Crystal record: KCuH3 (Pm-3m)

KCuH3 was derived from KCrF3 (I4/mcm) by replacing F by H, then replacing Cr by Cu.

The geometry is from PBEsol (VASP, 520 eV cutoff) under symmetry constraints. Values from the machine-learned potential PET-OMat-S and PBE (GPAW) follow a separate relaxation.

Computing times, on virtual CPUs of a shared server
Method | k-points | One run
PBEsol (VASP) | 9×9×9 | not given
PBE (GPAW) | 9×9×9 | 35 s on 2 CPUs
r2SCAN (VASP) | 9×9×9 | not given
PET-OMat-S | n/a | under 1 s on 1 CPU
One run is the wall time to compute the 5-atom cell from scratch, at fixed geometry with those k-points, plus any analysis of its bands, orbitals and charges, which differs between methods.

A machine-learned potential finds that this structure, once disturbed, distorts and gains at least 50 meV per atom. The density of states is a broadened average over interpolated bands, and can be 20% or more from the value at the Fermi level itself. The orbitals' densities at the program's own Fermi level add up to more than the PBEsol density of states. Two such values in three are over 10% too low, and some by half. PBEsol: This metal's shear constants change too much with the k-mesh or smearing to give.

Cubic, Pm-3m (No. 221), with a = 3.668 Å
H 3c (0, 1/2, 1/2)
K 1a (0, 0, 0)
Cu 1b (1/2, 1/2, 1/2)

Formation energy (eV/atom): PBEsol gives −0.015, PET-OMat-S gives 0.027, PBE gives 0.048
Volume per atom (Å³): PBEsol gives 9.87, PET-OMat-S gives 10.33, PBE gives 10.40
Bulk modulus (GPa): PBEsol gives 63, PET-OMat-S gives 56, PBE gives 55
Density of states at E_F (states/eV per atom): PBEsol gives 0.14, PBE gives 0.15
Highest phonon at Γ (cm⁻¹): PBEsol gives 1006, PET-OMat-S gives 977, PBE gives 979

It has no band gap in PBEsol.

At 0 K, PBEsol finds no imaginary vibration at the zone centre, though PET-OMat-S finds it unstable, with imaginary vibration in a supercell of 40 atoms (down to 901i cm⁻¹).